Crystal record: Pb2MoWO8 (I-4)

Pb2MoWO8 was derived from PbWO4 (I41/a) by replacing 50% of the W by Mo in an ordered pattern.

VASP relaxed the cell in PBEsol, with PBE PAW potentials (O, Mo_sv, W_sv, Pb_d), a 520 eV cutoff, Gaussian smearing of 0.02 eV. That geometry also served for the hybrid PBE0@PBE (GPAW). A copy was also relaxed with the machine-learned potential PET-OMat-S.

Computing times, on virtual CPUs of a shared server
Method | k-points | One run
PBEsol (VASP) | 5×5×5 | not given
r2SCAN (VASP) | 5×5×5 | not given
PBE0@PBE (GPAW) | 3×3×3 | 5 min on 4 CPUs
PET-OMat-S | n/a | under 1 s on 1 CPU
One run is the wall time to compute the 12-atom cell from scratch, at fixed geometry with those k-points, plus any analysis of its bands, orbitals and charges, which differs between methods.

The PBE0@PBE k-mesh misses a band edge, which was reached by a step of 0.32 eV along the PBEsol bands. Spin-orbit coupling is left out of the properties listed below, though the crystal holds Pb and W. In PBEsol, the conduction edge lies off the points of symmetry and was only roughly located, which at times puts the electron mass 10% or more off. In PBEsol, the valence edge lies off the points of symmetry and was only roughly located, which at times puts the hole mass 10% or more off.

data_Pb2MoWO8
_symmetry_space_group_name_H-M 'I-4'
_symmetry_Int_Tables_number 82
_cell_length_a 5.447
_cell_length_b 5.447
_cell_length_c 11.935
_cell_angle_alpha 90
_cell_angle_beta 90
_cell_angle_gamma 90
loop_
_atom_site_label
_atom_site_fract_x
_atom_site_fract_y
_atom_site_fract_z
O1 0.7691 0.144 0.0827
O2 0.2351 0.3562 0.1669
Mo1 0 0 0
W1 0 0.5 0.25
Pb1 0 0 0.5
Pb2 0.5 0 0.25

Mo has 4 O at 1.78 Å; Pb has 8 O at 2.58 to 2.62 Å; W has 4 O at 1.80 Å.

At 0 K, PBEsol finds no imaginary vibration at the zone centre.

Property | Method and value
Band gap (eV) | PBEsol gives 2.71, PBE0@PBE gives 4.71
Formation energy (eV/atom) | PBEsol gives −1.917
Volume per atom (Å³) | PBEsol gives 14.76, PET-OMat-S gives 15.64
Bulk modulus (GPa) | PBEsol gives 75, PET-OMat-S gives 66
Harmonic-mean electron mass (m_e) | PBEsol gives 1.095
Harmonic-mean hole mass (m_e) | PBEsol gives 1.37

In PBEsol the gap is indirect; the valence edge is mainly O p and Pb s.